Relaxed structures: Co8SiGe3

Hydrostatic pressure was applied to Co8SiGe3. The atoms and the lattice relaxed at each pressure.

Co8SiGe3 (Imm2), unstable to distortion according to a learned potential, relaxed in PBEsol (VASP):
{"group": "Imm2", "cell": {"a": 3.923, "b": 9.812, "c": 6.795}, "sites": [["Co", "2a", 0, 0, 0.3282], ["Co", "2b", 0, 0.5, 0.3394], ["Co", "4d", 0, 0.1232, 0.001], ["Co", "4d", 0, 0.2546, 0.6664], ["Co", "4d", 0, 0.3755, 0.9987], ["Ge", "2a", 0, 0, 0.6652], ["Ge", "4d", 0, 0.2504, 0.3331], ["Si", "2b", 0, 0.5, 0.6687]]}

Co8SiGe3 (Imm2), unstable to distortion according to a learned potential, relaxed in LDA (SIESTA):
{"group": "Imm2", "cell": {"a": 3.905, "b": 9.738, "c": 6.763}, "sites": [["Co", "2a", 0, 0, 0.3276], ["Co", "2b", 0, 0.5, 0.3402], ["Co", "4d", 0, 0.1231, 0.001], ["Co", "4d", 0, 0.2547, 0.6663], ["Co", "4d", 0, 0.3755, 0.9987], ["Ge", "2a", 0, 0, 0.665], ["Ge", "4d", 0, 0.2506, 0.333], ["Si", "2b", 0, 0.5, 0.6691]]}

Co8SiGe3 (Imm2), at 4 GPa, relaxed in PBEsol (VASP):
{"group": "Imm2", "cell": {"a": 3.905, "b": 9.749, "c": 6.76}, "sites": [["Co", "2a", 0, 0, 0.3284], ["Co", "2b", 0, 0.5, 0.3395], ["Co", "4d", 0, 0.1233, 0.0011], ["Co", "4d", 0, 0.2543, 0.6662], ["Co", "4d", 0, 0.3755, 0.9986], ["Ge", "2a", 0, 0, 0.6654], ["Ge", "4d", 0, 0.2504, 0.3329], ["Si", "2b", 0, 0.5, 0.6689]]}

Co8SiGe3 (Imm2), at 4 GPa, relaxed in LDA (SIESTA):
{"group": "Imm2", "cell": {"a": 3.888, "b": 9.679, "c": 6.73}, "sites": [["Co", "2a", 0, 0, 0.3277], ["Co", "2b", 0, 0.5, 0.3403], ["Co", "4d", 0, 0.1232, 0.001], ["Co", "4d", 0, 0.2545, 0.6663], ["Co", "4d", 0, 0.3755, 0.9986], ["Ge", "2a", 0, 0, 0.6652], ["Ge", "4d", 0, 0.2505, 0.3329], ["Si", "2b", 0, 0.5, 0.6692]]}

Co8SiGe3 (Imm2), at 8 GPa, relaxed in PBEsol (VASP):
{"group": "Imm2", "cell": {"a": 3.886, "b": 9.69, "c": 6.73}, "sites": [["Co", "2a", 0, 0, 0.3283], ["Co", "2b", 0, 0.5, 0.3393], ["Co", "4d", 0, 0.1233, 0.001], ["Co", "4d", 0, 0.2543, 0.6664], ["Co", "4d", 0, 0.3755, 0.9988], ["Ge", "2a", 0, 0, 0.6652], ["Ge", "4d", 0, 0.2503, 0.3331], ["Si", "2b", 0, 0.5, 0.6687]]}

Co8SiGe3 (Imm2), at 8 GPa, relaxed in LDA (SIESTA):
{"group": "Imm2", "cell": {"a": 3.869, "b": 9.628, "c": 6.704}, "sites": [["Co", "2a", 0, 0, 0.3275], ["Co", "2b", 0, 0.5, 0.34], ["Co", "4d", 0, 0.1233, 0.001], ["Co", "4d", 0, 0.2544, 0.6665], ["Co", "4d", 0, 0.3755, 0.9987], ["Ge", "2a", 0, 0, 0.6649], ["Ge", "4d", 0, 0.2505, 0.3332], ["Si", "2b", 0, 0.5, 0.6688]]}

Co8SiGe3 (Imm2), at 16 GPa, relaxed in PBEsol (VASP):
{"group": "Imm2", "cell": {"a": 3.854, "b": 9.587, "c": 6.674}, "sites": [["Co", "2a", 0, 0, 0.3283], ["Co", "2b", 0, 0.5, 0.3392], ["Co", "4d", 0, 0.1235, 0.0009], ["Co", "4d", 0, 0.2542, 0.6664], ["Co", "4d", 0, 0.3754, 0.9989], ["Ge", "2a", 0, 0, 0.6652], ["Ge", "4d", 0, 0.2503, 0.3331], ["Si", "2b", 0, 0.5, 0.6687]]}

Co8SiGe3 (Imm2), at 16 GPa, relaxed in LDA (SIESTA):
{"group": "Imm2", "cell": {"a": 3.838, "b": 9.531, "c": 6.65}, "sites": [["Co", "2a", 0, 0, 0.3276], ["Co", "2b", 0, 0.5, 0.34], ["Co", "4d", 0, 0.1234, 0.0009], ["Co", "4d", 0, 0.2543, 0.6664], ["Co", "4d", 0, 0.3755, 0.9988], ["Ge", "2a", 0, 0, 0.6649], ["Ge", "4d", 0, 0.2505, 0.3332], ["Si", "2b", 0, 0.5, 0.6689]]}
